Relaxed structures from a DFT study of As on O's site in MgO (Fm-3m)

They can include metastable forms, forms that only their symmetry keeps from distorting, and reference structures, such as a clean host or a free molecule. Many lattices were held, and may come from another functional.

A supercell with the defect (1 As, 32 Mg and 31 O atoms, charge +1, net moment 2 μB), relaxed in r2SCAN:
64
Lattice="0 8.3859 0 -8.3859 0 0 0 0 8.3859" pbc="T T T"
O -4.2 2.098 0.006
O -6.291 4.189 0.006
Mg -4.192 4.197 0.01
O -2.098 4.187 0.007
O -4.201 6.291 0.007
O -4.2 0.007 2.097
As -6.291 2.098 2.097
Mg -3.964 2.142 2.141
O -2.098 2.098 2.097
Mg -0.232 2.053 2.052
O -8.382 4.189 2.096
O -4.144 4.244 2.11
Mg -2.087 4.24 2.1
Mg -6.246 4.424 2.141
O -6.291 6.291 2.097
Mg -4.149 6.302 2.101
O -2.098 6.291 2.096
Mg -0.047 6.28 2.092
Mg -6.335 8.157 2.052
Mg -2.109 8.341 2.092
O -0.051 8.337 2.083
O -6.291 0.007 4.187
Mg -4.192 0.012 4.195
O -2.098 0.008 4.186
O -8.382 2.098 4.187
O -4.144 2.111 4.243
Mg -2.087 2.102 4.239
Mg -8.377 4.196 4.195
O -6.278 4.244 4.243
Mg -4.174 4.214 4.213
O -2.083 4.196 4.195
O -8.38 6.291 4.186
Mg -6.287 6.302 4.239
O -4.192 6.306 4.195
Mg -2.092 6.296 4.206
Mg -0.003 8.385 4.182
Mg -6.246 2.142 4.423
O -4.201 0.008 6.29
O -0.003 -0.001 6.274
O -6.291 2.098 6.29
Mg -4.149 2.102 6.301
O -2.098 2.098 6.29
Mg -0.047 2.094 6.278
O -8.38 4.187 6.289
Mg -6.287 4.24 6.301
O -4.192 4.196 6.304
Mg -2.092 4.207 6.295
O -6.291 6.291 6.289
Mg -4.181 6.296 6.295
O -2.098 6.291 6.289
Mg -0.014 6.285 6.284
Mg -6.295 8.341 6.278
Mg -2.103 8.374 6.284
Mg -6.335 2.053 8.156
Mg -2.109 2.094 8.34
O -0.051 2.085 8.336
Mg -6.295 6.279 8.34
O -6.304 8.337 8.336
O -2.113 -0.001 8.384
Mg -0.003 4.184 8.384
Mg -2.103 6.285 8.373
O -0.003 6.276 8.384
Mg -4.205 8.385 8.384
Mg -0.021 8.367 8.366

A supercell with the defect (1 As, 108 Mg and 107 O atoms, charge +1, net moment 2 μB), relaxed in r2SCAN:
216
Lattice="0 12.5789 0 -12.5789 0 0 0 0 12.5789" pbc="T T T"
O -6.295 0.004 0.003
O -8.387 2.097 0.001
O -10.483 4.193 0.001
Mg -8.383 4.197 0.007
O -6.286 4.192 0.003
O -2.101 4.19 0.001
O -12.576 6.285 0.003
O -8.388 6.294 0.003
O -8.39 10.479 0.001
O -8.387 0.001 2.096
As -10.483 2.097 2.096
Mg -8.12 2.143 2.142
O -6.211 2.104 2.103
Mg -4.193 2.097 2.097
O -2.176 2.09 2.09
Mg -0.267 2.05 2.05
Mg -6.244 4.242 2.103
O -4.188 4.207 2.098
Mg -2.126 4.219 2.096
O 0 4.193 2.097
O -8.325 4.255 2.111
Mg -10.436 4.459 2.143
Mg -8.337 6.335 2.103
O -6.268 6.311 2.099
Mg -4.188 6.305 2.098
O -2.099 6.292 2.097
Mg -0.026 6.319 2.097
O -10.476 6.368 2.103
Mg -10.483 8.386 2.097
O -8.372 8.392 2.098
Mg -6.275 8.392 2.098
O -4.193 8.386 2.096
Mg -2.112 8.381 2.095
O -0.014 8.381 2.095
O -10.49 10.404 2.09
Mg -0.049 10.437 2.09
Mg -8.361 10.454 2.096
O -6.288 10.481 2.096
Mg -4.198 10.468 2.095
O -2.118 10.461 2.093
Mg -10.529 12.313 2.05
Mg -2.142 12.53 2.09
O -0.062 12.517 2.082
Mg -6.261 12.554 2.097
O -4.199 12.565 2.095
O -10.483 0.001 4.192
Mg -8.383 0.007 4.196
O -6.286 0.004 4.192
O -2.101 0.002 4.19
Mg -6.245 2.103 4.242
O -4.188 2.099 4.207
Mg -2.126 2.096 4.219
O 0 2.097 4.192
Mg -12.573 4.197 4.196
Mg -8.361 4.218 4.218
O -6.272 4.203 4.203
Mg -4.186 4.204 4.204
O -2.092 4.19 4.19
O -12.576 6.294 4.192
Mg -10.477 6.335 4.242
O -8.377 6.308 4.203
Mg -6.276 6.304 4.206
O -4.186 6.295 4.197
Mg -2.097 6.294 4.201
O -10.481 8.392 4.207
Mg -8.376 8.393 4.203
O -6.285 8.394 4.197
Mg -4.191 8.389 4.2
O -2.097 8.386 4.195
Mg -0.007 8.386 4.2
Mg -10.484 10.453 4.219
O -8.39 10.487 4.19
Mg -6.285 10.483 4.201
O -4.194 10.482 4.194
Mg -2.103 10.477 4.198
O 0.001 10.479 4.19
Mg -4.193 12.573 4.2
Mg -0.004 12.576 4.186
O -8.325 2.111 4.254
O -10.468 4.254 4.254
Mg -10.437 2.143 4.459
O -12.576 0.004 6.285
O -8.388 0.004 6.293
O -4.193 -0.001 6.29
Mg -8.338 2.103 6.335
O -6.268 2.1 6.311
Mg -4.188 2.098 6.304
O -2.099 2.097 6.291
Mg -0.026 2.098 6.319
O -12.576 4.192 6.293
Mg -10.477 4.242 6.335
O -8.377 4.203 6.307
Mg -6.276 4.207 6.303
O -4.186 4.198 6.295
Mg -2.097 4.201 6.294
O -10.48 6.312 6.311
Mg -8.373 6.304 6.303
O -6.283 6.297 6.296
Mg -4.189 6.296 6.295
O -2.094 6.29 6.29
Mg -0.006 6.296 6.296
Mg -10.482 8.392 6.304
O -8.382 8.394 6.294
Mg -6.284 8.391 6.295
O -4.191 8.388 6.292
Mg -2.099 8.386 6.292
O -0.002 8.387 6.29
O -10.483 10.481 6.291
Mg -8.378 10.483 6.294
O -6.289 10.486 6.29
Mg -4.193 10.481 6.292
O -2.097 10.482 6.286
Mg -0.008 10.478 6.289
Mg -10.482 12.553 6.319
Mg -6.284 12.574 6.296
Mg -2.101 12.571 6.289
O -10.476 2.104 6.368
O -6.289 -0.001 8.387
Mg -10.483 2.097 8.386
O -8.372 2.099 8.391
Mg -6.275 2.098 8.391
O -4.193 2.097 8.386
Mg -2.112 2.096 8.381
O -0.014 2.095 8.38
O -10.481 4.207 8.391
Mg -8.376 4.204 8.393
O -6.285 4.198 8.393
Mg -4.191 4.2 8.389
O -2.097 4.195 8.385
Mg -0.007 4.2 8.386
Mg -10.481 6.305 8.391
O -8.382 6.295 8.393
Mg -6.284 6.296 8.391
O -4.191 6.292 8.388
Mg -2.099 6.292 8.386
O -0.002 6.29 8.387
O -10.483 8.386 8.386
Mg -8.38 8.389 8.388
O -6.288 8.388 8.388
Mg -4.193 8.386 8.386
O -2.099 8.384 8.384
Mg -0.007 8.384 8.383
Mg -10.484 10.468 8.381
O -8.385 10.482 8.385
Mg -6.288 10.481 8.386
O -4.195 10.481 8.384
Mg -2.103 10.477 8.381
O -0.005 10.478 8.379
O -10.484 12.565 8.38
Mg -8.38 12.573 8.386
Mg -4.196 12.573 8.383
O -2.102 12.575 8.379
Mg -0.011 12.569 8.379
O -10.49 2.09 10.404
Mg -0.049 2.091 10.437
Mg -10.489 12.53 10.437
O -8.39 0.002 10.479
Mg -8.36 2.096 10.453
O -6.288 2.097 10.481
Mg -4.199 2.095 10.467
O -2.118 2.094 10.461
Mg -10.483 4.219 10.453
O -8.39 4.19 10.487
Mg -6.285 4.201 10.483
O -4.194 4.195 10.482
Mg -2.103 4.199 10.476
O 0.001 4.19 10.479
O -10.483 6.292 10.481
Mg -8.378 6.294 10.483
O -6.289 6.29 10.485
Mg -4.193 6.292 10.48
O -2.097 6.287 10.482
Mg -0.008 6.29 10.478
Mg -10.484 8.381 10.468
O -8.385 8.385 10.482
Mg -6.288 8.386 10.48
O -4.195 8.384 10.48
Mg -2.103 8.381 10.476
O -0.005 8.379 10.477
O -10.486 10.461 10.461
Mg -8.381 10.476 10.476
O -6.293 10.482 10.482
Mg -4.198 10.477 10.476
O -2.103 10.476 10.476
Mg -0.014 10.469 10.468
Mg -6.29 12.571 10.478
O -4.201 12.575 10.477
Mg -2.11 12.566 10.468
O -0.01 12.569 10.464
Mg -10.529 2.051 12.312
Mg -2.142 2.091 12.53
O -0.062 2.082 12.517
Mg -10.489 10.437 12.53
O -10.497 12.518 12.517
Mg -6.261 2.098 12.553
O -4.199 2.095 12.565
Mg -4.193 4.2 12.572
Mg -0.003 4.187 12.576
Mg -10.482 6.319 12.553
Mg -6.283 6.296 12.574
O -4.192 6.29 12.577
Mg -2.101 6.289 12.571
O -10.484 8.381 12.565
Mg -8.38 8.386 12.572
O -6.289 8.387 12.577
Mg -4.196 8.384 12.572
O -2.102 8.379 12.574
Mg -0.011 8.379 12.568
Mg -6.29 10.478 12.571
O -4.201 10.478 12.574
Mg -2.11 10.469 12.565
O -0.01 10.465 12.569
Mg -8.393 12.576 12.576
Mg -4.2 12.569 12.568
O -2.115 12.57 12.569
Mg -0.025 12.554 12.554

A supercell with the defect (1 As, 32 Mg and 31 O atoms, charge +1, net moment 2 μB), relaxed in HSE06 with r2SCAN's correction to the forces for the k-mesh:
64
Lattice="0 8.3936 0 -8.3936 0 0 0 0 8.3936" pbc="T T T"
O -4.207 2.099 0.01
O -6.297 4.189 0.01
Mg -4.198 4.198 0.012
O -2.1 4.191 0.008
O -4.205 6.296 0.008
Mg -0.236 2.055 2.05
Mg -6.341 8.16 2.05
O -4.207 0.011 2.098
As -6.297 2.1 2.099
Mg -3.963 2.145 2.147
O -2.1 2.099 2.098
O -8.385 4.189 2.098
O -4.15 4.246 2.113
Mg -2.088 4.246 2.103
Mg -6.252 4.433 2.147
O -6.296 6.296 2.098
Mg -4.15 6.308 2.103
O -2.1 6.296 2.098
Mg -0.049 6.285 2.094
Mg -2.111 8.347 2.094
O -0.049 8.347 2.084
O -6.296 0.01 4.187
Mg -4.197 0.013 4.198
O -2.099 0.008 4.189
Mg -0.001 0.001 4.185
O -8.386 2.1 4.187
O -4.147 2.114 4.248
Mg -2.087 2.104 4.245
Mg -8.383 4.199 4.198
O -6.282 4.25 4.248
Mg -4.178 4.219 4.218
O -2.084 4.201 4.199
O -8.388 6.297 4.189
Mg -6.292 6.309 4.245
O -4.196 6.312 4.199
Mg -2.094 6.302 4.21
Mg -6.248 2.149 4.431
O -4.205 0.008 6.295
O -0.003 -0.001 6.279
O -6.296 2.099 6.295
Mg -4.15 2.104 6.308
O -2.1 2.1 6.295
Mg -0.049 2.096 6.283
O -8.388 4.191 6.295
Mg -6.293 4.246 6.308
O -4.196 4.2 6.311
Mg -2.094 4.212 6.301
O -6.296 6.296 6.295
Mg -4.184 6.302 6.301
O -2.1 6.296 6.295
Mg -0.015 6.291 6.289
Mg -6.3 8.347 6.283
Mg -2.105 8.381 6.289
Mg -6.345 2.051 8.16
Mg -2.112 2.095 8.345
O -0.053 2.085 8.342
Mg -6.301 6.284 8.345
O -6.311 8.343 8.343
Mg -4.21 0 8.392
Mg -0.002 4.187 8.392
Mg -2.105 6.291 8.38
O -0.004 6.281 8.392
O -2.115 8.392 8.392
Mg -0.022 8.375 8.372

A supercell with the defect (1 As, 32 Mg and 31 O atoms, charge +1, net moment 2 μB), relaxed in PBEsol with r2SCAN's correction to the forces for the k-mesh:
64
Lattice="0 8.4158 0 -8.4158 0 0 0 0 8.4158" pbc="T T T"
O -6.313 0.001 0.002
O -2.104 0.007 0.008
Mg -0.002 0.001 0.01
O -0.001 2.106 0.002
O -2.092 4.211 -0.001
O -8.411 6.314 0.008
O -4.207 6.327 -0.001
O -4.213 0.005 2.104
As -6.313 2.105 2.104
Mg -3.979 2.143 2.061
O -2.105 2.105 2.104
Mg -0.232 2.067 2.146
O -8.413 4.205 2.104
O -4.166 4.253 2.091
Mg -2.096 4.255 2.1
Mg -6.275 4.44 2.061
O -6.313 6.313 2.104
Mg -4.163 6.322 2.1
O -2.105 6.313 2.104
Mg -0.047 6.304 2.108
Mg -6.351 8.187 2.147
Mg -2.114 8.371 2.108
O -0.045 8.373 2.117
Mg -4.22 0 4.21
O -4.209 2.105 4.206
O -6.314 4.209 4.206
Mg -4.209 4.21 4.198
O -2.106 4.203 4.2
Mg -0.003 4.199 4.21
O -4.215 6.312 4.2
Mg -2.11 6.308 4.221
O -0.004 6.299 4.208
O -2.119 8.415 4.208
Mg -0.019 8.4 4.227
Mg -2.116 2.101 4.254
O -0.054 2.093 4.258
Mg -6.317 6.302 4.254
O -6.325 8.364 4.258
Mg -6.356 2.062 4.435
O -4.215 0.007 6.312
O -0.003 0 6.326
O -6.313 2.105 6.312
Mg -4.164 2.109 6.302
O -2.105 2.105 6.312
Mg -0.047 2.102 6.322
O -8.411 4.203 6.312
O -4.208 4.211 6.298
Mg -2.101 4.223 6.307
Mg -6.31 4.254 6.302
O -6.313 6.313 6.312
Mg -4.196 6.318 6.307
O -2.105 6.313 6.312
Mg -0.015 6.309 6.317
Mg -6.316 8.371 6.322
Mg -2.11 8.404 6.317
Mg -6.27 2.148 8.189
Mg -4.207 0.012 8.413
O -4.157 2.117 8.365
Mg -2.095 2.109 8.37
Mg -8.407 4.211 8.413
Mg -4.192 4.226 8.397
O -6.301 4.262 8.365
Mg -6.309 6.323 8.37
Mg -2.1 6.318 8.403
